TaNbIr6 (P-3m1)

This crystal was derived from NbIr3 (P63/mmc) by making a 2 + 2 superlattice of Nb and Ta (0001) planes.

Method
The geometry is from r2SCAN (VASP, 450 eV cutoff) under symmetry constraints. Single-point runs followed with the hybrid HSE06 (VASP). Values from the machine-learned potential PET-OMat-S and mBEEF (VASP) follow a separate relaxation.

Computing times, on virtual CPUs of a shared Intel Xeon server
Method | k-points | One run
r2SCAN (VASP) | 6×6×4 | not given
LAK (VASP) | 6×6×4 | not given
mBEEF (VASP) | 6×6×4 | not given
HSE06 (VASP) | 6×6×4 | not given
PET-OMat-S | n/a | under 1 s on 1 CPU
PBEsol+DMFT (w2dynamics) | 8×8×4 | 22 min on 8 CPUs
One run is the wall time to compute the 16-atom cell from scratch, at fixed geometry with those k-points, plus any analysis of its bands, orbitals and charges, which differs between methods. HSE06 (VASP) takes its exact exchange from every second k-point along each axis. DMFT's k-points and times are for primitive cells, which can have fewer atoms, and one run covers its bands and all the iterations of its loop.

HSE06 tends to make a metal's bands too wide and its moments too large, so a GGA is often nearer to measurement. mBEEF is a meta-GGA that was fitted to molecules, solids and adsorption together. The density of states is a broadened average over interpolated bands, and can be 20% or more from the value at the Fermi level itself. The k-mesh alone can make changes of about 3% in the density of states, so its trend here is hardly resolved.

Structure
data_TaNbIr6
_symmetry_space_group_name_H-M 'P-3m1'
_symmetry_Int_Tables_number 164
_cell_length_a 5.551
_cell_length_b 5.551
_cell_length_c 8.92
_cell_angle_alpha 90
_cell_angle_beta 90
_cell_angle_gamma 120
loop_
_atom_site_label
_atom_site_fract_x
_atom_site_fract_y
_atom_site_fract_z
Ta1 0.3333 0.6667 0.1253
Nb1 0.6667 0.3333 0.3753
Ir1 0.3286 0.1643 0.125
Ir2 0.1641 0.3282 0.375

Properties
Property | r2SCAN | HSE06 | PET-OMat-S | mBEEF
Formation energy (eV/atom) | −0.712 | n/a | −0.644 | −0.698
Volume per atom (Å³) | 14.88 | n/a | 15.15 | 14.27
Bulk modulus (GPa) | n/a | n/a | 311 | n/a
Density of states within 0.4 eV of E_F (states/eV per atom) | 0.38 | 0.27 | n/a | 0.36

It has no band gap in r2SCAN, and the states at the Fermi level are mainly Ir d. It has none in HSE06 either. Dynamical mean-field theory (PBEsol+DMFT in w2dynamics; U = 3 eV and J = 0.48 eV on Nb d) describes the paramagnet at 600 K. Such results depend on U and J. The paramagnet is a Fermi liquid. It has a mass enhancement of 1.0 and no large unscreened d moment.

Stability
At 0 K, PET-OMat-S finds no imaginary vibration in a supercell of 64 atoms.